Relaxed structures: PdNiBiSb

Films of PdNiBiSb with (11-20) faces were cut to different thicknesses. Each has the bulk's composition, and bare surfaces. The in-plane lattice was held at the bulk's, and all atoms relaxed.

The (11-20) surface of PdNiBiSb (P3m1), 4.1 Å film, relaxed in PBE (VASP):
8
Lattice="5.5373 0 0 0 7.1581 0 0 0 15.0663" pbc="T T F"
Bi 4.003 1.789 6.155
Sb 1.53 5.37 6.324
Pd 0.014 0 7.535
Ni 2.759 0 7.535
Pd 0.014 3.579 7.532
Ni 2.759 3.579 7.532
Sb 1.53 1.79 8.743
Bi 4.003 5.368 8.911

The (11-20) surface of PdNiBiSb (P3m1), 6.2 Å film, relaxed in PBE (VASP):
12
Lattice="5.5373 0 0 0 7.1581 0 0 0 17.1327" pbc="T T F"
Bi 3.947 1.21 6.415
Sb 1.496 5.88 6.591
Pd 0.062 3.511 6.699
Ni 2.759 3.601 6.795
Ni 2.714 0.027 8.566
Pd 0.003 0.137 8.566
Sb 1.529 2.32 8.566
Bi 4.144 4.905 8.566
Ni 2.759 3.601 10.338
Pd 0.062 3.511 10.433
Sb 1.496 5.88 10.542
Bi 3.947 1.21 10.718

The (11-20) surface of PdNiBiSb (P3m1), 8.3 Å film, relaxed in PBE (VASP):
16
Lattice="5.5373 0 0 0 7.1581 0 0 0 19.199" pbc="T T F"
Bi 3.834 1.253 6.387
Sb 1.456 5.809 6.535
Pd 0.062 3.43 6.743
Ni 2.764 3.647 6.817
Pd 0.024 0.158 8.328
Ni 2.707 7.116 8.514
Sb 1.577 2.372 8.635
Bi 4.189 4.847 8.626
Bi 4.189 1.268 10.573
Sb 1.577 5.951 10.564
Ni 2.707 3.537 10.685
Pd 0.024 3.737 10.871
Ni 2.764 0.068 12.382
Pd 0.062 7.009 12.456
Sb 1.456 2.23 12.664
Bi 3.834 4.832 12.812
